Monoclinic In2YAlN4 from first principles

This crystal was derived from In2GaAlN4 (Cm; itself made from AlN by substitution) by replacing Ga by Y.

Method
Structure relaxed by PBE in our DFT code. Also run on that structure: G0W0@PBE (VASP). Relaxed separately: the machine-learned potential PET-MAD-S 1.6.

Computing times, on virtual CPUs of a shared Intel Xeon (Granite Rapids) server
Method | k-points | One run
PBE (our DFT code) | 7×5×7 | 83 s on 1 CPU
SCAN (VASP) | 7×5×7 | not given
PBE0 (our DFT code) | 4×3×4 | 3.5 min on 1 CPU
G0W0@PBE (VASP) | 3×2×3 | not given
PET-MAD-S 1.6 | n/a | under 1 s on 1 CPU
One run is the wall time to compute the 8-atom cell from scratch, at fixed geometry with those k-points, plus any analysis of its bands, orbitals and charges, which differs between methods.

The G0W0@PBE gap is rough, as its k-mesh is coarse. In PBE, the valence edge lies off the points of symmetry and was only roughly located, which at times puts the hole mass 10% or more off.

Structure
data_In2YAlN4
_symmetry_space_group_name_H-M 'Cm'
_symmetry_Int_Tables_number 8
_cell_length_a 12.713
_cell_length_b 3.515
_cell_length_c 6.18
_cell_angle_alpha 90
_cell_angle_beta 119.01
_cell_angle_gamma 90
loop_
_atom_site_label
_atom_site_fract_x
_atom_site_fract_y
_atom_site_fract_z
N1 0.9576 0 0.6557
N2 0.6775 0 0.0189
N3 0.439 0 0.0699
N4 0.1913 0 0.5191
Al1 0.5006 0 0.843
Y1 0.9938 0 0.3197
In1 0.7591 0 0.4291
In2 0.2411 0 0.9047

Y has 4 N at 2.20 to 2.33 Å; Al has 4 N at 1.91 to 2.03 Å; In has 4 N at 2.15 to 2.22 Å.

Properties
Property | Method and value
Band gap (eV) | PBE gives 0.68, G0W0@PBE gives 1.31
Formation energy (eV/atom) | PBE gives −0.555, PET-MAD-S 1.6 gives −0.807
Volume per atom (Å³) | PBE gives 15.09, PET-MAD-S 1.6 gives 14.72
Bulk modulus (GPa) | PBE gives 128, PET-MAD-S 1.6 gives 138
Harmonic-mean electron mass (m_e) | PBE gives 0.140
Harmonic-mean hole mass (m_e) | PBE gives 1.93

In PBE the gap is indirect; the valence edge is mainly N p; the conduction edge is mainly N s and In s. The hybrid PBE0 in our DFT code disagrees on the band gap, giving 2.49 eV.

Stability
At 0 K, PBE finds no imaginary vibration at the zone centre.